Relaxed structures: InAl2PAs2

In InAl2PAs2, one Al atom in 16 (site 4 of 4) was replaced by Si, Sn or Hg. All runs used one cell of 48 atoms, in which the atoms and the lattice relaxed.

InAl2PAs2 (P3m1), relaxed in r2SCAN (our DFT code):
{"group": "P3m1", "cell": {"a": 4.052, "c": 20.085}, "sites": [["Al", "1a", 0, 0, 0.3297], ["Al", "1a", 0, 0, 0.6671], ["Al", "1b", "1/3", "2/3", 0.1754], ["Al", "1b", "1/3", "2/3", 0.8301], ["As", "1a", 0, 0, 0.5452], ["As", "1a", 0, 0, 0.8698], ["As", "1b", "1/3", "2/3", 0.0534], ["As", "1b", "1/3", "2/3", 0.7071], ["In", "1a", 0, 0, 0.0011], ["In", "1b", "1/3", "2/3", 0.4928], ["P", "1a", 0, 0, 0.2109], ["P", "1b", "1/3", "2/3", 0.3653]]}

InAl2PAs2 (P3m1), relaxed in SG4 (VASP):
{"group": "P3m1", "cell": {"a": 4.038, "c": 19.98}, "sites": [["Al", "1b", "1/3", "2/3", 0.333], ["Al", "1b", "1/3", "2/3", 0.6702], ["Al", "1c", "2/3", "1/3", 0.1698], ["Al", "1c", "2/3", "1/3", 0.8235], ["As", "1b", "1/3", "2/3", 0.1299], ["As", "1b", "1/3", "2/3", 0.4554], ["As", "1c", "2/3", "1/3", 0.2931], ["As", "1c", "2/3", "1/3", 0.946], ["In", "1b", "1/3", "2/3", 0.9986], ["In", "1c", "2/3", "1/3", 0.5081], ["P", "1b", "1/3", "2/3", 0.7891], ["P", "1c", "2/3", "1/3", 0.6354]]}

InAl2PAs2 (P3m1), relaxed in r2SCAN+D3(BJ) (our DFT code):
{"group": "P3m1", "cell": {"a": 4.033, "c": 19.998}, "sites": [["Al", "1a", 0, 0, 0.3297], ["Al", "1a", 0, 0, 0.6672], ["Al", "1b", "1/3", "2/3", 0.1755], ["Al", "1b", "1/3", "2/3", 0.8301], ["As", "1a", 0, 0, 0.5453], ["As", "1a", 0, 0, 0.8698], ["As", "1b", "1/3", "2/3", 0.0536], ["As", "1b", "1/3", "2/3", 0.7071], ["In", "1a", 0, 0, 0.0009], ["In", "1b", "1/3", "2/3", 0.4926], ["P", "1a", 0, 0, 0.2109], ["P", "1b", "1/3", "2/3", 0.3653]]}

InAl2PAs2 (P3m1), relaxed in HISS (our DFT code):
{"group": "P3m1", "cell": {"a": 4.035, "c": 19.973}, "sites": [["Al", "1b", "1/3", "2/3", 0.3299], ["Al", "1b", "1/3", "2/3", 0.6669], ["Al", "1c", "2/3", "1/3", 0.1754], ["Al", "1c", "2/3", "1/3", 0.8303], ["As", "1b", "1/3", "2/3", 0.5446], ["As", "1b", "1/3", "2/3", 0.8702], ["As", "1c", "2/3", "1/3", 0.0529], ["As", "1c", "2/3", "1/3", 0.707], ["In", "1b", "1/3", "2/3", 0.0013], ["In", "1c", "2/3", "1/3", 0.4929], ["P", "1b", "1/3", "2/3", 0.2109], ["P", "1c", "2/3", "1/3", 0.3657]]}

InAl2PAs2 (P3m1), relaxed in HSE06 (our DFT code):
{"group": "P3m1", "cell": {"a": 4.054, "c": 20.067}, "sites": [["Al", "1a", 0, 0, 0.3297], ["Al", "1a", 0, 0, 0.667], ["Al", "1b", "1/3", "2/3", 0.1757], ["Al", "1b", "1/3", "2/3", 0.8302], ["As", "1a", 0, 0, 0.5448], ["As", "1a", 0, 0, 0.87], ["As", "1b", "1/3", "2/3", 0.0534], ["As", "1b", "1/3", "2/3", 0.707], ["In", "1a", 0, 0, 0.0014], ["In", "1b", "1/3", "2/3", 0.4927], ["P", "1a", 0, 0, 0.2109], ["P", "1b", "1/3", "2/3", 0.3652]]}

Si substituting for Al (site 4 of 4) in InAl2PAs2 (P3m1), 1 in 16, spin-polarized, relaxed in r2SCAN (our DFT code):
{"group": "P3m1", "cell": {"a": 8.11, "c": 20.002}, "sites": [["Al", "1a", 0, 0, 0.1699], ["Al", "1b", "1/3", "2/3", 0.3328], ["Al", "1b", "1/3", "2/3", 0.6706], ["Al", "3d", 0.0002, 0.5001, 0.8243], ["Al", "3d", 0.3333, 0.1666, 0.6711], ["Al", "3d", 0.3334, 0.1667, 0.3332], ["Al", "3d", 0.5003, 0.0006, 0.1693], ["As", "1a", 0, 0, 0.2931], ["As", "1a", 0, 0, 0.9416], ["As", "1b", "1/3", "2/3", 0.1306], ["As", "1b", "1/3", "2/3", 0.4552], ["As", "3d", 0.0014, 0.5007, 0.9463], ["As", "3d", 0.3322, 0.1661, 0.1291], ["As", "3d", 0.333, 0.1665, 0.4554], ["As", "3d", 0.5002, 0.0004, 0.2928], ["In", "1a", 0, 0, 0.5084], ["In", "1b", "1/3", "2/3", 0.9995], ["In", "3d", 0.3332, 0.1666, 0.9971], ["In", "3d", 0.5, 0.0001, 0.5079], ["P", "1a", 0, 0, 0.6363], ["P", "1b", "1/3", "2/3", 0.7895], ["P", "3d", 0.3308, 0.1654, 0.7905], ["P", "3d", 0.5003, 0.0005, 0.6359], ["Si", "1a", 0, 0, 0.8217]]}

Si substituting for Al (site 4 of 4) in InAl2PAs2 (P3m1), 1 in 16, spin-polarized, relaxed in PBEsol (our DFT code):
{"group": "P3m1", "cell": {"a": 8.095, "c": 19.927}, "sites": [["Al", "1a", 0, 0, 0.1697], ["Al", "1b", "1/3", "2/3", 0.333], ["Al", "1b", "1/3", "2/3", 0.6703], ["Al", "3d", 0.0006, 0.5003, 0.8235], ["Al", "3d", 0.3329, 0.1664, 0.6709], ["Al", "3d", 0.3335, 0.1667, 0.3333], ["Al", "3d", 0.5004, 0.0008, 0.1691], ["As", "1a", 0, 0, 0.2933], ["As", "1a", 0, 0, 0.9416], ["As", "1b", "1/3", "2/3", 0.1305], ["As", "1b", "1/3", "2/3", 0.4558], ["As", "3d", 0.0017, 0.5008, 0.946], ["As", "3d", 0.3321, 0.166, 0.1288], ["As", "3d", 0.3331, 0.1666, 0.456], ["As", "3d", 0.5002, 0.0005, 0.2929], ["In", "1a", 0, 0, 0.5088], ["In", "1b", "1/3", "2/3", 0.9994], ["In", "3d", 0.3335, 0.1667, 0.9968], ["In", "3d", 0.5001, 0.0001, 0.5085], ["P", "1a", 0, 0, 0.6365], ["P", "1b", "1/3", "2/3", 0.7894], ["P", "3d", 0.3286, 0.1643, 0.7906], ["P", "3d", 0.5004, 0.0007, 0.6364], ["Si", "1a", 0, 0, 0.8215]]}

Si substituting for Al (site 4 of 4) in InAl2PAs2 (P3m1), 1 in 16, spin-polarized, relaxed in r2SCAN+D3(BJ) (our DFT code):
{"group": "P3m1", "cell": {"a": 8.071, "c": 19.913}, "sites": [["Al", "1a", 0, 0, 0.1699], ["Al", "1b", "1/3", "2/3", 0.3328], ["Al", "1b", "1/3", "2/3", 0.6705], ["Al", "3d", 0.0003, 0.5001, 0.8242], ["Al", "3d", 0.3332, 0.1666, 0.6711], ["Al", "3d", 0.3334, 0.1667, 0.3331], ["Al", "3d", 0.5003, 0.0006, 0.1693], ["As", "1a", 0, 0, 0.2931], ["As", "1a", 0, 0, 0.9414], ["As", "1b", "1/3", "2/3", 0.1307], ["As", "1b", "1/3", "2/3", 0.4551], ["As", "3d", 0.0014, 0.5007, 0.9461], ["As", "3d", 0.3321, 0.1661, 0.1291], ["As", "3d", 0.333, 0.1665, 0.4553], ["As", "3d", 0.5002, 0.0005, 0.2927], ["In", "1a", 0, 0, 0.5086], ["In", "1b", "1/3", "2/3", 0.9996], ["In", "3d", 0.3331, 0.1666, 0.9972], ["In", "3d", 0.5, 0.0001, 0.5081], ["P", "1a", 0, 0, 0.6364], ["P", "1b", "1/3", "2/3", 0.7895], ["P", "3d", 0.3303, 0.1652, 0.7906], ["P", "3d", 0.5003, 0.0006, 0.6361], ["Si", "1a", 0, 0, 0.8216]]}

Sn substituting for Al (site 4 of 4) in InAl2PAs2 (P3m1), 1 in 16, spin-polarized, relaxed in r2SCAN (our DFT code):
{"group": "P3m1", "cell": {"a": 8.147, "c": 20.104}, "sites": [["Al", "1a", 0, 0, 0.1698], ["Al", "1b", "1/3", "2/3", 0.3328], ["Al", "1b", "1/3", "2/3", 0.6691], ["Al", "3d", 0.0003, 0.5002, 0.8246], ["Al", "3d", 0.3324, 0.1662, 0.3333], ["Al", "3d", 0.3383, 0.1691, 0.6682], ["Al", "3d", 0.5, 0.0001, 0.171], ["As", "1a", 0, 0, 0.2928], ["As", "1a", 0, 0, 0.9535], ["As", "1b", "1/3", "2/3", 0.1312], ["As", "1b", "1/3", "2/3", 0.4542], ["As", "3d", 0.0013, 0.5007, 0.9467], ["As", "3d", 0.3315, 0.1658, 0.4551], ["As", "3d", 0.3344, 0.1672, 0.1314], ["As", "3d", 0.5002, 0.0003, 0.2938], ["In", "1a", 0, 0, 0.509], ["In", "1b", "1/3", "2/3", 0.9999], ["In", "3d", 0.0004, 0.5002, 0.5059], ["In", "3d", 0.3387, 0.1694, 0.0002], ["P", "1a", 0, 0, 0.637], ["P", "1b", "1/3", "2/3", 0.7885], ["P", "3d", 0.0011, 0.5006, 0.6332], ["P", "3d", 0.3581, 0.1791, 0.7862], ["Sn", "1a", 0, 0, 0.8217]]}

Sn substituting for Al (site 4 of 4) in InAl2PAs2 (P3m1), 1 in 16, spin-polarized, relaxed in PBEsol (our DFT code):
{"group": "P3m1", "cell": {"a": 8.131, "c": 20.027}, "sites": [["Al", "1a", 0, 0, 0.1694], ["Al", "1b", "1/3", "2/3", 0.3328], ["Al", "1b", "1/3", "2/3", 0.6687], ["Al", "3d", 0.0014, 0.5007, 0.8241], ["Al", "3d", 0.3322, 0.1661, 0.3334], ["Al", "3d", 0.3381, 0.1691, 0.6678], ["Al", "3d", 0.5002, 0.0003, 0.1708], ["As", "1a", 0, 0, 0.2927], ["As", "1a", 0, 0, 0.953], ["As", "1b", "1/3", "2/3", 0.1313], ["As", "1b", "1/3", "2/3", 0.4546], ["As", "3d", 0.0019, 0.501, 0.9466], ["As", "3d", 0.3312, 0.1656, 0.4558], ["As", "3d", 0.3344, 0.1672, 0.131], ["As", "3d", 0.5003, 0.0006, 0.294], ["In", "1a", 0, 0, 0.5098], ["In", "1b", "1/3", "2/3", 0.0001], ["In", "3d", 0.0004, 0.5002, 0.5064], ["In", "3d", 0.3389, 0.1695, 0.9998], ["P", "1a", 0, 0, 0.6377], ["P", "1b", "1/3", "2/3", 0.7883], ["P", "3d", 0.0011, 0.5006, 0.6335], ["P", "3d", 0.3574, 0.1787, 0.7862], ["Sn", "1a", 0, 0, 0.821]]}

Sn substituting for Al (site 4 of 4) in InAl2PAs2 (P3m1), 1 in 16, spin-polarized, relaxed in r2SCAN+D3(BJ) (our DFT code):
{"group": "P3m1", "cell": {"a": 8.109, "c": 20.012}, "sites": [["Al", "1a", 0, 0, 0.1697], ["Al", "1b", "1/3", "2/3", 0.3327], ["Al", "1b", "1/3", "2/3", 0.6691], ["Al", "3d", 0.0007, 0.5004, 0.8245], ["Al", "3d", 0.3324, 0.1662, 0.3332], ["Al", "3d", 0.3382, 0.1691, 0.6682], ["Al", "3d", 0.5001, 0.0001, 0.171], ["As", "1a", 0, 0, 0.2927], ["As", "1a", 0, 0, 0.9531], ["As", "1b", "1/3", "2/3", 0.1313], ["As", "1b", "1/3", "2/3", 0.4541], ["As", "3d", 0.0015, 0.5008, 0.9465], ["As", "3d", 0.3314, 0.1657, 0.4551], ["As", "3d", 0.3344, 0.1672, 0.1314], ["As", "3d", 0.5002, 0.0004, 0.2938], ["In", "1a", 0, 0, 0.5093], ["In", "1b", "1/3", "2/3", 0.0001], ["In", "3d", 0.0004, 0.5002, 0.5061], ["In", "3d", 0.3388, 0.1694, 0.0002], ["P", "1a", 0, 0, 0.6373], ["P", "1b", "1/3", "2/3", 0.7885], ["P", "3d", 0.0012, 0.5006, 0.6333], ["P", "3d", 0.358, 0.179, 0.7863], ["Sn", "1a", 0, 0, 0.8214]]}

Hg substituting for Al (site 4 of 4) in InAl2PAs2 (P3m1), 1 in 16, relaxed in r2SCAN (our DFT code):
{"group": "P3m1", "cell": {"a": 8.102, "c": 20.229}, "sites": [["Al", "1a", 0, 0, 0.1699], ["Al", "1b", "1/3", "2/3", 0.3328], ["Al", "1b", "1/3", "2/3", 0.6706], ["Al", "3d", 0.0007, 0.5004, 0.171], ["Al", "3d", 0.3327, 0.1663, 0.3328], ["Al", "3d", 0.3367, 0.1683, 0.6704], ["Al", "3d", 0.5021, 0.0042, 0.8225], ["As", "1a", 0, 0, 0.2926], ["As", "1a", 0, 0, 0.9509], ["As", "1b", "1/3", "2/3", 0.13], ["As", "1b", "1/3", "2/3", 0.4537], ["As", "3d", 0.0002, 0.5001, 0.2934], ["As", "3d", 0.332, 0.166, 0.4543], ["As", "3d", 0.3351, 0.1675, 0.132], ["As", "3d", 0.501, 0.0019, 0.9459], ["Hg", "1a", 0, 0, 0.8202], ["In", "1a", 0, 0, 0.5101], ["In", "1b", "1/3", "2/3", 0.9984], ["In", "3d", 0.0004, 0.5002, 0.5078], ["In", "3d", 0.3334, 0.1667, 0.0015], ["P", "1a", 0, 0, 0.6356], ["P", "1b", "1/3", "2/3", 0.789], ["P", "3d", 0.0012, 0.5006, 0.6332], ["P", "3d", 0.3489, 0.1744, 0.7866]]}

Hg substituting for Al (site 4 of 4) in InAl2PAs2 (P3m1), 1 in 16, relaxed in PBEsol (our DFT code):
{"group": "P3m1", "cell": {"a": 8.083, "c": 20.166}, "sites": [["Al", "1a", 0, 0, 0.1696], ["Al", "1b", "1/3", "2/3", 0.3329], ["Al", "1b", "1/3", "2/3", 0.6706], ["Al", "3d", 0.001, 0.5005, 0.1708], ["Al", "3d", 0.3326, 0.1663, 0.3329], ["Al", "3d", 0.3365, 0.1683, 0.6704], ["Al", "3d", 0.5021, 0.0041, 0.8221], ["As", "1a", 0, 0, 0.2925], ["As", "1a", 0, 0, 0.9498], ["As", "1b", "1/3", "2/3", 0.1294], ["As", "1b", "1/3", "2/3", 0.4542], ["As", "3d", 0.0001, 0.5, 0.2934], ["As", "3d", 0.3318, 0.1659, 0.4547], ["As", "3d", 0.3351, 0.1676, 0.1316], ["As", "3d", 0.5011, 0.0023, 0.9458], ["Hg", "1a", 0, 0, 0.8195], ["In", "1a", 0, 0, 0.5107], ["In", "1b", "1/3", "2/3", 0.998], ["In", "3d", 0.0003, 0.5002, 0.5083], ["In", "3d", 0.3328, 0.1664, 0.0013], ["P", "1a", 0, 0, 0.636], ["P", "1b", "1/3", "2/3", 0.7892], ["P", "3d", 0.0012, 0.5006, 0.6336], ["P", "3d", 0.3472, 0.1736, 0.7869]]}

Hg substituting for Al (site 4 of 4) in InAl2PAs2 (P3m1), 1 in 16, relaxed in SG4 (VASP):
{"group": "P3m1", "cell": {"a": 8.067, "c": 20.139}, "sites": [["Al", "1a", 0, 0, 0.1695], ["Al", "1b", "1/3", "2/3", 0.3329], ["Al", "1b", "1/3", "2/3", 0.6708], ["Al", "3d", 0.0011, 0.5006, 0.1709], ["Al", "3d", 0.3325, 0.1662, 0.3329], ["Al", "3d", 0.3366, 0.1683, 0.6705], ["Al", "3d", 0.5021, 0.0041, 0.8215], ["As", "1a", 0, 0, 0.2924], ["As", "1a", 0, 0, 0.9496], ["As", "1b", "1/3", "2/3", 0.1294], ["As", "1b", "1/3", "2/3", 0.4541], ["As", "3d", 0.0001, 0.5, 0.2935], ["As", "3d", 0.3317, 0.1658, 0.4547], ["As", "3d", 0.3353, 0.1676, 0.1317], ["As", "3d", 0.5012, 0.0024, 0.9452], ["Hg", "1a", 0, 0, 0.8192], ["In", "1a", 0, 0, 0.5113], ["In", "1b", "1/3", "2/3", 0.9979], ["In", "3d", 0.0004, 0.5002, 0.5088], ["In", "3d", 0.3331, 0.1665, 0.0013], ["P", "1a", 0, 0, 0.6365], ["P", "1b", "1/3", "2/3", 0.7892], ["P", "3d", 0.0013, 0.5006, 0.634], ["P", "3d", 0.3476, 0.1738, 0.7868]]}

Hg substituting for Al (site 4 of 4) in InAl2PAs2 (P3m1), 1 in 16, relaxed in r2SCAN+D3(BJ) (our DFT code):
{"group": "P3m1", "cell": {"a": 8.062, "c": 20.144}, "sites": [["Al", "1a", 0, 0, 0.1699], ["Al", "1b", "1/3", "2/3", 0.3327], ["Al", "1b", "1/3", "2/3", 0.6706], ["Al", "3d", 0.0007, 0.5004, 0.171], ["Al", "3d", 0.3327, 0.1663, 0.3327], ["Al", "3d", 0.3366, 0.1683, 0.6704], ["Al", "3d", 0.5019, 0.0039, 0.8225], ["As", "1a", 0, 0, 0.2925], ["As", "1a", 0, 0, 0.9507], ["As", "1b", "1/3", "2/3", 0.13], ["As", "1b", "1/3", "2/3", 0.4536], ["As", "3d", 0.0001, 0.5001, 0.2933], ["As", "3d", 0.3319, 0.166, 0.4541], ["As", "3d", 0.3351, 0.1675, 0.132], ["As", "3d", 0.5009, 0.0019, 0.9458], ["Hg", "1a", 0, 0, 0.8201], ["In", "1a", 0, 0, 0.5102], ["In", "1b", "1/3", "2/3", 0.9986], ["In", "3d", 0.0004, 0.5002, 0.508], ["In", "3d", 0.3335, 0.1668, 0.0016], ["P", "1a", 0, 0, 0.6357], ["P", "1b", "1/3", "2/3", 0.789], ["P", "3d", 0.0012, 0.5006, 0.6333], ["P", "3d", 0.3488, 0.1744, 0.7867]]}

Hg substituting for Al (site 4 of 4) in InAl2PAs2 (P3m1), 1 in 16, relaxed in HSE06 (our DFT code):
{"group": "P3m1", "cell": {"a": 8.106, "c": 20.21}, "sites": [["Al", "1a", 0, 0, 0.1704], ["Al", "1b", "1/3", "2/3", 0.3333], ["Al", "1b", "1/3", "2/3", 0.6701], ["Al", "3d", 0.0008, 0.5004, 0.1715], ["Al", "3d", 0.3327, 0.1664, 0.3333], ["Al", "3d", 0.3366, 0.1683, 0.6699], ["Al", "3d", 0.5021, 0.0042, 0.8217], ["As", "1a", 0, 0, 0.293], ["As", "1a", 0, 0, 0.9503], ["As", "1b", "1/3", "2/3", 0.13], ["As", "1b", "1/3", "2/3", 0.4543], ["As", "3d", 0.0003, 0.5001, 0.2937], ["As", "3d", 0.3321, 0.166, 0.4548], ["As", "3d", 0.335, 0.1675, 0.132], ["As", "3d", 0.501, 0.0019, 0.9458], ["Hg", "1a", 0, 0, 0.8195], ["In", "1a", 0, 0, 0.5095], ["In", "1b", "1/3", "2/3", 0.9987], ["In", "3d", 0.0004, 0.5002, 0.5074], ["In", "3d", 0.3333, 0.1667, 0.0018], ["P", "1a", 0, 0, 0.6353], ["P", "1b", "1/3", "2/3", 0.7888], ["P", "3d", 0.0011, 0.5006, 0.6331], ["P", "3d", 0.3484, 0.1742, 0.7864]]}
